Relaxed structures: HfMoN2

Biaxial strain was applied to HfMoN2 in the (0001) plane. Positive strain is tensile. The atoms and the rest of the lattice relaxed, so that the only stress is the imposed one.

HfMoN2 (P-3m1), -1.5% biaxial strain in the (0001) plane, relaxed in PBE (VASP):
{"group": "P-3m1", "cell": {"a": 2.916, "c": 5.841}, "sites": [["Hf", "1b", 0, 0, 0.5], ["Mo", "1a", 0, 0, 0], ["N", "2d", "1/3", "2/3", 0.2429]]}

HfMoN2 (P-3m1), -3% biaxial strain in the (0001) plane, relaxed in PBE (VASP):
{"group": "P-3m1", "cell": {"a": 2.872, "c": 5.884}, "sites": [["Hf", "1b", 0, 0, 0.5], ["Mo", "1a", 0, 0, 0], ["N", "2d", "1/3", "2/3", 0.2416]]}

HfMoN2 (P-3m1), -4.5% biaxial strain in the (0001) plane, relaxed in PBE (VASP):
{"group": "P-3m1", "cell": {"a": 2.827, "c": 5.926}, "sites": [["Hf", "1b", 0, 0, 0.5], ["Mo", "1a", 0, 0, 0], ["N", "2d", "1/3", "2/3", 0.2404]]}

HfMoN2 (P-3m1), -4.5% biaxial strain in the (0001) plane, other dimensions held, relaxed in PBE (VASP):
{"group": "P-3m1", "cell": {"a": 2.827, "c": 5.798}, "sites": [["Hf", "1b", 0, 0, 0.5], ["Mo", "1a", 0, 0, 0], ["N", "2d", "1/3", "2/3", 0.2415]]}
